Zr4TiN5 (I4/m)

The starting structure is a calculated one from the Alexandria database (agm003658855).

Our DFT code relaxed the cell in r2SCAN, with our DFT code's soft PAW datasets, plane waves to 500 eV, Gaussian smearing of 0.1 eV. A copy was also relaxed with PBEsol (our DFT code) and the machine-learned potential MACE-MPA-0.

Computing times, on virtual CPUs of a shared AMD EPYC server
Method | k-points | One run
r2SCAN (our DFT code) | 8×8×8 | 47 s on 1 CPU
r2SCAN (VASP) | 8×8×8 | not given
PBEsol (our DFT code) | 8×8×8 | 32 s on 1 CPU
r2SCAN+SOC (our DFT code) | 8×8×8 | 68 s on 2 CPUs
HSE06 (our DFT code) | 8×8×8 | 45 s on 8 CPUs
HSE03 (our DFT code) | 8×8×8 | 52 s on 8 CPUs
MACE-MPA-0 | n/a | under 1 s on 1 CPU
PBEsol+DMFT (w2dynamics) | 8×8×8 | not given
One run is the wall time to compute the 10-atom cell from scratch, at fixed geometry with those k-points, plus any analysis of its bands, orbitals and charges, which differs between methods. DMFT's k-points and times are for primitive cells, which can have fewer atoms, and one run covers its bands and all the iterations of its loop.

The density of states is a broadened average over interpolated bands, and can be 20% or more from the value at the Fermi level itself.

The crystal is tetragonal (I4/m). Its primitive cell in POSCAR format:
Zr4TiN5
1.0
-3.5769 3.5769 2.2686
3.5769 -3.5769 2.2686
3.5769 3.5769 -2.2686
N Ti Zr
5 1 4
Direct
0.5 0.5 0
0.0983 0.7056 0.8039
0.9017 0.2944 0.1961
0.2944 0.0983 0.3927
0.7056 0.9017 0.6073
0 0 0
0.2015 0.3983 0.5998
0.7985 0.6017 0.4002
0.6017 0.2015 0.8031
0.3983 0.7985 0.1969

At 0 K, PBEsol finds no imaginary vibration at the zone centre.

Property | r2SCAN | PBEsol | MACE-MPA-0
Formation energy (eV/atom) | −1.906 | −1.892 | −1.713
Volume per atom (Å³) | 11.61 | 11.35 | 11.78
Bulk modulus (GPa) | n/a | 270 | 253
Density of states at E_F (states/eV per atom) | 0.39 | 0.39 | n/a
Shear modulus (GPa) | n/a | 162 | 129
Debye temperature from elasticity (K) | n/a | 705 | 635
Highest phonon at Γ (cm⁻¹) | n/a | 544 | 496

It has no band gap in r2SCAN, and the states at the Fermi level are mainly Zr d and Ti d. It has none in HSE06 or HSE03 either. Dynamical mean-field theory (PBEsol+DMFT in w2dynamics; U = 4.6 eV and J = 0.57 eV on Ti d; a static U of 6 eV on N p) describes the paramagnet at 600 K. Such results depend on U and J, and some true Mott insulators stay metals. The paramagnet is a Fermi liquid. It has a mass enhancement of 1.1 and no large unscreened d moment.